Relaxed structures: ScZrSnC

In ScZrSnC, every Sc atom was replaced by Y or Hf. Each began in the structure of ScZrSnC, and the atoms and the lattice relaxed within its symmetry.

ScZrSnC (P-3m1), relaxed in LDA (VASP):
{"group": "P-3m1", "cell": {"a": 3.323, "c": 14.482}, "sites": [["C", "1a", 0, 0, 0], ["C", "1b", 0, 0, 0.5], ["Sc", "2d", "1/3", "2/3", 0.0819], ["Sn", "2d", "1/3", "2/3", 0.7505], ["Zr", "2d", "1/3", "2/3", 0.4147]]}

ScZrSnC (P-3m1), relaxed in r2SCAN-L (VASP):
{"group": "P-3m1", "cell": {"a": 3.384, "c": 14.664}, "sites": [["C", "1a", 0, 0, 0], ["C", "1b", 0, 0, 0.5], ["Sc", "2d", "1/3", "2/3", 0.0818], ["Sn", "2d", "1/3", "2/3", 0.75], ["Zr", "2d", "1/3", "2/3", 0.415]]}

ScZrSnC (P-3m1), relaxed in r2SCAN+SOC (our DFT code):
{"group": "P-3m1", "cell": {"a": 3.382, "c": 14.666}, "sites": [["C", "1a", 0, 0, 0], ["C", "1b", 0, 0, 0.5], ["Sc", "2d", "1/3", "2/3", 0.0818], ["Sn", "2d", "1/3", "2/3", 0.7497], ["Zr", "2d", "1/3", "2/3", 0.4151]]}

ScZrSnC (P-3m1), relaxed in HSEsol (our DFT code):
{"group": "P-3m1", "cell": {"a": 3.347, "c": 14.54}, "sites": [["C", "1a", 0, 0, 0], ["C", "1b", 0, 0, 0.5], ["Sc", "2d", "1/3", "2/3", 0.0821], ["Sn", "2d", "1/3", "2/3", 0.7493], ["Zr", "2d", "1/3", "2/3", 0.4154]]}

ScZrSnC (P-3m1), relaxed in vdW-DF-cx (SIESTA):
{"group": "P-3m1", "cell": {"a": 3.36, "c": 14.667}, "sites": [["C", "1a", 0, 0, 0], ["C", "1b", 0, 0, 0.5], ["Sc", "2d", "1/3", "2/3", 0.0817], ["Sn", "2d", "1/3", "2/3", 0.7501], ["Zr", "2d", "1/3", "2/3", 0.4152]]}

YZrSnC (P-3m1), relaxed in PBEsol (our DFT code):
{"group": "P-3m1", "cell": {"a": 3.45, "c": 15.132}, "sites": [["C", "1a", 0, 0, 0], ["C", "1b", 0, 0, 0.5], ["Sn", "2d", "1/3", "2/3", 0.7372], ["Y", "2d", "1/3", "2/3", 0.0892], ["Zr", "2d", "1/3", "2/3", 0.4199]]}

YZrSnC (P-3m1), relaxed in LDA (VASP):
{"group": "P-3m1", "cell": {"a": 3.427, "c": 15.01}, "sites": [["C", "1a", 0, 0, 0], ["C", "1b", 0, 0, 0.5], ["Sn", "2d", "1/3", "2/3", 0.7375], ["Y", "2d", "1/3", "2/3", 0.0894], ["Zr", "2d", "1/3", "2/3", 0.4195]]}

YZrSnC (P-3m1), relaxed in r2SCAN+SOC (our DFT code):
{"group": "P-3m1", "cell": {"a": 3.498, "c": 15.162}, "sites": [["C", "1a", 0, 0, 0], ["C", "1b", 0, 0, 0.5], ["Sn", "2d", "1/3", "2/3", 0.7368], ["Y", "2d", "1/3", "2/3", 0.0894], ["Zr", "2d", "1/3", "2/3", 0.4196]]}

YZrSnC (P-3m1), relaxed in HSE06 (our DFT code):
{"group": "P-3m1", "cell": {"a": 3.481, "c": 15.169}, "sites": [["C", "1a", 0, 0, 0], ["C", "1b", 0, 0, 0.5], ["Sn", "2d", "1/3", "2/3", 0.7366], ["Y", "2d", "1/3", "2/3", 0.089], ["Zr", "2d", "1/3", "2/3", 0.4202]]}

YZrSnC (P-3m1), relaxed in HSEsol (our DFT code):
{"group": "P-3m1", "cell": {"a": 3.455, "c": 15.062}, "sites": [["C", "1a", 0, 0, 0], ["C", "1b", 0, 0, 0.5], ["Sn", "2d", "1/3", "2/3", 0.7368], ["Y", "2d", "1/3", "2/3", 0.0894], ["Zr", "2d", "1/3", "2/3", 0.4199]]}

HfZrSnC (P-3m1), relaxed in PBEsol (our DFT code):
{"group": "P-3m1", "cell": {"a": 3.323, "c": 14.442}, "sites": [["C", "1a", 0, 0, 0], ["C", "1b", 0, 0, 0.5], ["Hf", "2d", "1/3", "2/3", 0.0841], ["Sn", "2d", "1/3", "2/3", 0.7521], ["Zr", "2d", "1/3", "2/3", 0.4135]]}

HfZrSnC (P-3m1), relaxed in LDA (VASP):
{"group": "P-3m1", "cell": {"a": 3.304, "c": 14.324}, "sites": [["C", "1a", 0, 0, 0], ["C", "1b", 0, 0, 0.5], ["Hf", "2d", "1/3", "2/3", 0.0841], ["Sn", "2d", "1/3", "2/3", 0.7525], ["Zr", "2d", "1/3", "2/3", 0.4131]]}

HfZrSnC (P-3m1), relaxed in r2SCAN+SOC (our DFT code):
{"group": "P-3m1", "cell": {"a": 3.357, "c": 14.486}, "sites": [["C", "1a", 0, 0, 0], ["C", "1b", 0, 0, 0.5], ["Hf", "2d", "1/3", "2/3", 0.0839], ["Sn", "2d", "1/3", "2/3", 0.7526], ["Zr", "2d", "1/3", "2/3", 0.4136]]}

HfZrSnC (P-3m1), relaxed in HSE06 (our DFT code):
{"group": "P-3m1", "cell": {"a": 3.343, "c": 14.53}, "sites": [["C", "1a", 0, 0, 0], ["C", "1b", 0, 0, 0.5], ["Hf", "2d", "1/3", "2/3", 0.0838], ["Sn", "2d", "1/3", "2/3", 0.7518], ["Zr", "2d", "1/3", "2/3", 0.4145]]}

HfZrSnC (P-3m1), relaxed in HSEsol (our DFT code):
{"group": "P-3m1", "cell": {"a": 3.319, "c": 14.431}, "sites": [["C", "1a", 0, 0, 0], ["C", "1b", 0, 0, 0.5], ["Hf", "2d", "1/3", "2/3", 0.0841], ["Sn", "2d", "1/3", "2/3", 0.752], ["Zr", "2d", "1/3", "2/3", 0.414]]}

HfZrSnC (P-3m1), relaxed in vdW-DF-cx (SIESTA):
{"group": "P-3m1", "cell": {"a": 3.337, "c": 14.526}, "sites": [["C", "1a", 0, 0, 0], ["C", "1b", 0, 0, 0.5], ["Hf", "2d", "1/3", "2/3", 0.084], ["Sn", "2d", "1/3", "2/3", 0.7522], ["Zr", "2d", "1/3", "2/3", 0.4136]]}

YZrSnC (P-3m1), held on the lattice of ScZrSnC, relaxed in r2SCAN (our DFT code):
{"group": "P-3m1", "cell": {"a": 3.382, "c": 14.674}, "sites": [["C", "1a", 0, 0, 0], ["C", "1b", 0, 0, 0.5], ["Sn", "2d", "1/3", "2/3", 0.7387], ["Y", "2d", "1/3", "2/3", 0.0914], ["Zr", "2d", "1/3", "2/3", 0.4172]]}

YZrSnC (P-3m1), held on the lattice of ScZrSnC, relaxed in PBEsol (our DFT code):
{"group": "P-3m1", "cell": {"a": 3.344, "c": 14.614}, "sites": [["C", "1a", 0, 0, 0], ["C", "1b", 0, 0, 0.5], ["Sn", "2d", "1/3", "2/3", 0.739], ["Y", "2d", "1/3", "2/3", 0.0914], ["Zr", "2d", "1/3", "2/3", 0.4174]]}

YZrSnC (P-3m1), held on the lattice of ScZrSnC, relaxed in LDA (VASP):
{"group": "P-3m1", "cell": {"a": 3.322, "c": 14.482}, "sites": [["C", "1a", 0, 0, 0], ["C", "1b", 0, 0, 0.5], ["Sn", "2d", "1/3", "2/3", 0.7393], ["Y", "2d", "1/3", "2/3", 0.0917], ["Zr", "2d", "1/3", "2/3", 0.4169]]}

YZrSnC (P-3m1), held on the lattice of ScZrSnC, relaxed in r2SCAN+SOC (our DFT code):
{"group": "P-3m1", "cell": {"a": 3.382, "c": 14.666}, "sites": [["C", "1a", 0, 0, 0], ["C", "1b", 0, 0, 0.5], ["Sn", "2d", "1/3", "2/3", 0.7387], ["Y", "2d", "1/3", "2/3", 0.0914], ["Zr", "2d", "1/3", "2/3", 0.4172]]}

YZrSnC (P-3m1), held on the lattice of ScZrSnC, relaxed in HSE06 (our DFT code):
{"group": "P-3m1", "cell": {"a": 3.371, "c": 14.652}, "sites": [["C", "1a", 0, 0, 0], ["C", "1b", 0, 0, 0.5], ["Sn", "2d", "1/3", "2/3", 0.7384], ["Y", "2d", "1/3", "2/3", 0.0911], ["Zr", "2d", "1/3", "2/3", 0.4176]]}

YZrSnC (P-3m1), held on the lattice of ScZrSnC, relaxed in HSEsol (our DFT code):
{"group": "P-3m1", "cell": {"a": 3.347, "c": 14.539}, "sites": [["C", "1a", 0, 0, 0], ["C", "1b", 0, 0, 0.5], ["Sn", "2d", "1/3", "2/3", 0.7386], ["Y", "2d", "1/3", "2/3", 0.0914], ["Zr", "2d", "1/3", "2/3", 0.4173]]}
